Relaxed structures: Zr2NbSi2

A uniaxial stress strained Zr2NbSi2 along [110]. Positive strain is tensile. Indices refer to the conventional cell of the ordered crystal (P4/mbm). The atoms and the rest of the lattice relaxed, so that the only stress is the imposed one.

Zr2NbSi2 (P4/mbm), relaxed in SG4 (VASP):
{"group": "P4/mbm", "cell": {"a": 6.84, "c": 3.704}, "sites": [["Nb", "2b", 0, 0, 0.5], ["Si", "4h", 0.1249, 0.3751, 0.5], ["Zr", "4g", 0.1753, 0.6753, 0]]}

Zr2NbSi2 (P4/mbm), -1.2% uniaxial strain along [110], relaxed in r2SCAN (VASP):
{"group": "Cmmm", "cell": {"a": 9.615, "b": 9.755, "c": 3.762}, "sites": [["Nb", "4f", 0.25, 0.25, 0.5], ["Si", "4h", 0.1246, 0, 0.5], ["Si", "4j", 0, 0.3757, 0.5], ["Zr", "4g", 0.1754, 0.5, 0], ["Zr", "4i", 0, 0.1759, 0]]}

Zr2NbSi2 (P4/mbm), -1.2% uniaxial strain along [110], relaxed in PBEsol (GPAW):
{"group": "Cmmm", "cell": {"a": 9.555, "b": 9.694, "c": 3.716}, "sites": [["Nb", "4f", 0.25, 0.25, 0.5], ["Si", "4h", 0.1253, 0, 0.5], ["Si", "4j", 0, 0.375, 0.5], ["Zr", "4g", 0.1751, 0.5, 0], ["Zr", "4i", 0, 0.1756, 0]]}

Zr2NbSi2 (P4/mbm), -1.2% uniaxial strain along [110], relaxed in SG4 (VASP):
{"group": "Cmmm", "cell": {"a": 9.557, "b": 9.695, "c": 3.719}, "sites": [["Nb", "4f", 0.25, 0.25, 0.5], ["Si", "4h", 0.1252, 0, 0.5], ["Si", "4j", 0, 0.3752, 0.5], ["Zr", "4g", 0.1751, 0.5, 0], ["Zr", "4i", 0, 0.1756, 0]]}

Zr2NbSi2 (P4/mbm), -2.4% uniaxial strain along [110], relaxed in r2SCAN (VASP):
{"group": "Cmmm", "cell": {"a": 9.498, "b": 9.779, "c": 3.778}, "sites": [["Nb", "4f", 0.25, 0.25, 0.5], ["Si", "4h", 0.125, 0, 0.5], ["Si", "4j", 0, 0.3758, 0.5], ["Zr", "4g", 0.1752, 0.5, 0], ["Zr", "4i", 0, 0.1763, 0]]}

Zr2NbSi2 (P4/mbm), -2.4% uniaxial strain along [110], relaxed in PBEsol (GPAW):
{"group": "Cmmm", "cell": {"a": 9.439, "b": 9.718, "c": 3.732}, "sites": [["Nb", "4f", 0.25, 0.25, 0.5], ["Si", "4h", 0.1257, 0, 0.5], ["Si", "4j", 0, 0.3752, 0.5], ["Zr", "4g", 0.1749, 0.5, 0], ["Zr", "4i", 0, 0.176, 0]]}

Zr2NbSi2 (P4/mbm), -2.4% uniaxial strain along [110], relaxed in SG4 (VASP):
{"group": "Cmmm", "cell": {"a": 9.441, "b": 9.718, "c": 3.735}, "sites": [["Nb", "4f", 0.25, 0.25, 0.5], ["Si", "4h", 0.1255, 0, 0.5], ["Si", "4j", 0, 0.3753, 0.5], ["Zr", "4g", 0.1749, 0.5, 0], ["Zr", "4i", 0, 0.1759, 0]]}

Zr2NbSi2 (P4/mbm), -3.6% uniaxial strain along [110], relaxed in r2SCAN (VASP):
{"group": "Cmmm", "cell": {"a": 9.381, "b": 9.805, "c": 3.795}, "sites": [["Nb", "4f", 0.25, 0.25, 0.5], ["Si", "4h", 0.1255, 0, 0.5], ["Si", "4j", 0, 0.3759, 0.5], ["Zr", "4g", 0.175, 0.5, 0], ["Zr", "4i", 0, 0.1767, 0]]}

Zr2NbSi2 (P4/mbm), -3.6% uniaxial strain along [110], relaxed in PBEsol (GPAW):
{"group": "Cmmm", "cell": {"a": 9.323, "b": 9.743, "c": 3.75}, "sites": [["Nb", "4f", 0.25, 0.25, 0.5], ["Si", "4h", 0.1261, 0, 0.5], ["Si", "4j", 0, 0.3754, 0.5], ["Zr", "4g", 0.1747, 0.5, 0], ["Zr", "4i", 0, 0.1764, 0]]}

Zr2NbSi2 (P4/mbm), -3.6% uniaxial strain along [110], relaxed in SG4 (VASP):
{"group": "Cmmm", "cell": {"a": 9.325, "b": 9.742, "c": 3.753}, "sites": [["Nb", "4f", 0.25, 0.25, 0.5], ["Si", "4h", 0.126, 0, 0.5], ["Si", "4j", 0, 0.3755, 0.5], ["Zr", "4g", 0.1747, 0.5, 0], ["Zr", "4i", 0, 0.1764, 0]]}

Zr2NbSi2 (P4/mbm), -3.6% uniaxial strain along [110], other dimensions held, relaxed in r2SCAN (VASP):
{"group": "Cmmm", "cell": {"a": 9.381, "b": 9.732, "c": 3.747}, "sites": [["Nb", "4f", 0.25, 0.25, 0.5], ["Si", "4h", 0.125, 0, 0.5], ["Si", "4j", 0, 0.3761, 0.5], ["Zr", "4g", 0.1752, 0.5, 0], ["Zr", "4i", 0, 0.1765, 0]]}

Zr2NbSi2 (P4/mbm), -3.6% uniaxial strain along [110], other dimensions held, relaxed in PBEsol (GPAW):
{"group": "Cmmm", "cell": {"a": 9.323, "b": 9.671, "c": 3.701}, "sites": [["Nb", "4f", 0.25, 0.25, 0.5], ["Si", "4h", 0.1257, 0, 0.5], ["Si", "4j", 0, 0.3755, 0.5], ["Zr", "4g", 0.1749, 0.5, 0], ["Zr", "4i", 0, 0.1763, 0]]}

Zr2NbSi2 (P4/mbm), -3.6% uniaxial strain along [110], other dimensions held, relaxed in SG4 (VASP):
{"group": "Cmmm", "cell": {"a": 9.325, "b": 9.673, "c": 3.704}, "sites": [["Nb", "4f", 0.25, 0.25, 0.5], ["Si", "4h", 0.1255, 0, 0.5], ["Si", "4j", 0, 0.3756, 0.5], ["Zr", "4g", 0.1749, 0.5, 0], ["Zr", "4i", 0, 0.1762, 0]]}
